Crystal record: PdHg7 (Pmm2)

PdHg7 was derived from AuAg7 (Pmm2; itself made from Ag by substitution) by replacing Au by Pd, then replacing Ag by Hg.

Structure relaxed by PBEsol in the program GPAW. Relaxed separately: the machine-learned potential PET-OMAD-S.

Computing times, on virtual CPUs of a shared server
Method | k-points | One run
PBEsol (GPAW) | 13×8×4 | 3.7 min on 8 CPUs
r2SCAN (VASP) | 13×8×4 | not given
PET-OMAD-S | n/a | under 1 s on 1 CPU
One run is the wall time to compute the 8-atom cell from scratch, at fixed geometry with those k-points, plus any analysis of its bands, orbitals and charges, which differs between methods.

An atom moved by 1.5 Å as the cell relaxed, so its bonds may not be those that it was built with. The cell's proportions changed by 39% as it relaxed. The density of states is a broadened average over interpolated bands, and can be 20% or more from the value at the Fermi level itself.

The crystal is orthorhombic (Pmm2). Its primitive cell in POSCAR format:
PdHg7
1.0
2.9643 0 0
0 -4.6422 0
0 0 -13.5739
Hg Pd
7 1
Direct
0 0.5 0.8726
0 0 0.6953
0.5 0.5 0.5892
0.5 0 0.4435
0 0.5 0.338
0 0 0.0478
0.5 0.5 0.1424
0.5 0 0.8712

At 0 K, PET-OMAD-S finds a vibration that is very soft or unstable.

Property | Method and value
Formation energy (eV/atom) | PBEsol gives −0.045, PET-OMAD-S gives −0.053
Volume per atom (Å³) | PBEsol gives 23.35, PET-OMAD-S gives 23.28
Density of states at E_F (states/eV per atom) | PBEsol gives 0.33

It has no band gap in PBEsol, and the states at the Fermi level are mainly Hg s, Hg p and Pd d. Local-orbital PBE in the program SIESTA has no result, as its relaxation didn't settle in 14 steps.